Relaxed structures: Ag5InSn2

Biaxial strain was applied to Ag5InSn2 in the (010) plane. Positive strain is tensile. Indices refer to the conventional cell of the ordered crystal (Pmm2). The atoms and the rest of the lattice relaxed, so that the only stress is the imposed one.

Ag5InSn2 (Pmm2), relaxed in r2SCAN (VASP):
{"group": "Pmm2", "cell": {"a": 4.82, "b": 6.309, "c": 5.266}, "sites": [["Ag", "1b", 0, 0.5, 0.334], ["Ag", "2g", 0, 0.2653, 0.844], ["Ag", "2h", 0.5, 0.2625, 0.16], ["In", "1c", 0.5, 0, 0.6878], ["Sn", "1a", 0, 0, 0.3107], ["Sn", "1d", 0.5, 0.5, 0.6597]]}

Ag5InSn2 (Pmm2), +0.8% biaxial strain in the (010) plane, relaxed in PBE (VASP):
{"group": "Pmm2", "cell": {"a": 4.912, "b": 6.317, "c": 5.357}, "sites": [["Ag", "1b", 0, 0.5, 0.3288], ["Ag", "2g", 0, 0.2632, 0.8409], ["Ag", "2h", 0.5, 0.2608, 0.1623], ["In", "1c", 0.5, 0, 0.6941], ["Sn", "1a", 0, 0, 0.3131], ["Sn", "1d", 0.5, 0.5, 0.6576]]}

Ag5InSn2 (Pmm2), +1.6% biaxial strain in the (010) plane, relaxed in PBE (VASP):
{"group": "Pmm2", "cell": {"a": 4.951, "b": 6.255, "c": 5.399}, "sites": [["Ag", "1b", 0, 0.5, 0.3276], ["Ag", "2g", 0, 0.2622, 0.8416], ["Ag", "2h", 0.5, 0.2596, 0.1621], ["In", "1c", 0.5, 0, 0.6947], ["Sn", "1a", 0, 0, 0.3151], ["Sn", "1d", 0.5, 0.5, 0.6552]]}

Ag5InSn2 (Pmm2), +2.4% biaxial strain in the (010) plane, relaxed in PBE (VASP):
{"group": "Pmm2", "cell": {"a": 4.99, "b": 6.193, "c": 5.442}, "sites": [["Ag", "1b", 0, 0.5, 0.3262], ["Ag", "2g", 0, 0.2613, 0.8422], ["Ag", "2h", 0.5, 0.2584, 0.1621], ["In", "1c", 0.5, 0, 0.696], ["Sn", "1a", 0, 0, 0.3169], ["Sn", "1d", 0.5, 0.5, 0.6524]]}

Ag5InSn2 (Pmm2), +2.4% biaxial strain in the (010) plane, relaxed in r2SCAN (VASP):
{"group": "Pmm2", "cell": {"a": 4.936, "b": 6.123, "c": 5.393}, "sites": [["Ag", "1b", 0, 0.5, 0.3294], ["Ag", "2g", 0, 0.2616, 0.846], ["Ag", "2h", 0.5, 0.2584, 0.1594], ["In", "1c", 0.5, 0, 0.6883], ["Sn", "1a", 0, 0, 0.3171], ["Sn", "1d", 0.5, 0.5, 0.6544]]}

Ag5InSn2 (Pmm2), +2.4% biaxial strain in the (010) plane, other dimensions held, relaxed in PBE (VASP):
{"group": "Pmm2", "cell": {"a": 4.99, "b": 6.384, "c": 5.442}, "sites": [["Ag", "1b", 0, 0.5, 0.3288], ["Ag", "2g", 0, 0.2652, 0.8437], ["Ag", "2h", 0.5, 0.2623, 0.1606], ["In", "1c", 0.5, 0, 0.6961], ["Sn", "1a", 0, 0, 0.3117], ["Sn", "1d", 0.5, 0.5, 0.6549]]}
